Computed properties of Zn3PbSSe2Te (Pm)

This crystal was derived from Cd4SSe2Te (Pm; itself made from Cd2SeTe by substitution) by replacing 25% of the Cd by Mg in an ordered pattern, then replacing Cd by Zn, then replacing Mg by Pb.

How was it computed?
We optimised the atoms and lattice with plane-wave PBE in GPAW, keeping the symmetry. We then ran the hybrid PBE0 (VASP) and rSCAN (VASP) on the result. For comparison we relaxed it with the machine-learned potential PET-OMAD-S.

Computing times, on virtual CPUs of a shared server
Method | k-points | One run
PBE (GPAW) | 4×6×4 | 5.2 min on 2 CPUs
rSCAN (VASP) | 4×6×4 | not given
PBE0 (VASP) | 2×3×2 | not given
PET-OMAD-S | n/a | under 1 s on 1 CPU
One run is the wall time to compute the 8-atom cell from scratch, at fixed geometry with those k-points, plus any analysis of its bands, orbitals and charges, which differs between methods.

An atom moved by 1.1 Å as the cell relaxed, so its bonds may not be those that it was built with. The cell's proportions changed by 31% as it relaxed. The PBE0 k-mesh misses a band edge, which was reached by a step of 0.62 eV along the PBE bands. Spin-orbit coupling is left out of the properties listed below, though the crystal holds Pb and Te. The formation energy's elemental references include the S8 molecule.

Where are the atoms?
The crystal is monoclinic (Pm). Its primitive cell in POSCAR format:
Zn3PbSSe2Te
1.0
7.6121 0 1.0456
0 4.0634 0
-1.5504 0 6.9306
S Se Pb Zn Te
1 2 1 3 1
Direct
0.8222 0 0.586
0.4179 0 0.2009
0.3905 0.5 0.7009
0.106 0 0.9092
0.5066 0 0.5525
0.8663 0.5 0.4373
0.5183 0.5 0.0354
0.8722 0.5 0.0777

What is known of its stability?
At 0 K, PET-OMAD-S finds no imaginary vibration in a supercell of 32 atoms.

What does the calculation predict?
Property | Method and value
Band gap (eV) | PBE gives 1.20, PBE0 gives 2.53, rSCAN gives 1.50
Formation energy (eV/atom) | PBE gives −0.516, PET-OMAD-S gives −0.477
Volume per atom (Å³) | PBE gives 27.62, PET-OMAD-S gives 26.11
Bulk modulus (GPa) | PET-OMAD-S gives 40

In PBE the gap is indirect.